Computed properties of MgHg6S7 (R3m)

This crystal was derived from MgZn6S7 (R3m; itself made from ZnS by substitution) by replacing Zn by Hg.

HSE06: hybrid DFT (VASP), gave the structure
r2SCAN: meta-GGA DFT (VASP), relaxed for itself
PET-OMAD-S: machine-learned potential, relaxed for itself

Computing times, on virtual CPUs of a shared Intel Xeon server
Method | k-points | One run
HSE06 (VASP) | 3×3×3 | 11 min on 16 CPUs
r2SCAN (VASP) | 7×7×7 | 6.1 min on 16 CPUs
TM (VASP) | 7×7×7 | 9.3 min on 8 CPUs
PET-OMAD-S | n/a | under 1 s on 1 CPU
One run is the wall time to compute the 14-atom cell from scratch, at fixed geometry with those k-points, plus any analysis of its bands, orbitals and charges, which differs between methods. Semilocal runs correct the energies, forces and stresses of HSE06 (VASP) for a coarse k-mesh, and a single run's time leaves them out.

Spin-orbit coupling is left out of the properties listed below, though the crystal holds Hg. The formation energy's elemental references include the S8 molecule. The HSE06 k-mesh is coarse, which can put its gap about 0.1 eV off.

The crystal is trigonal (R3m). Its primitive cell in POSCAR format:
MgHg6S7
1.0
-2.0859 3.6129 0
2.0859 3.6129 0
-2.0859 -1.2043 -23.7418
Mg S Hg
1 7 6
Direct
0.9995 0.001 0.0016
0.0339 0.9321 0.8982
0.7487 0.5025 0.7538
0.4637 0.0726 0.609
0.8453 0.3094 0.4641
0.5602 0.8795 0.3193
0.9418 0.1164 0.1746
0.3236 0.3529 0.0293
0.7127 0.5747 0.862
0.4275 0.145 0.7174
0.8091 0.3817 0.5726
0.5241 0.9518 0.4277
0.9057 0.1887 0.283
0.2875 0.425 0.1375

At 0 K, PET-OMAD-S finds no imaginary vibration in a supercell of 56 atoms.

Property | Method and value
Band gap (eV) | HSE06 gives 0.73, r2SCAN gives 0.12
Formation energy (eV/atom) | HSE06 gives −0.404, r2SCAN gives −0.398, PET-OMAD-S gives −0.363
Volume per atom (Å³) | HSE06 gives 25.56, r2SCAN gives 25.64, PET-OMAD-S gives 24.90
Bulk modulus (GPa) | PET-OMAD-S gives 58

In HSE06 the valence edge is mainly S p and Hg d; the conduction edge is mainly Hg s and S s.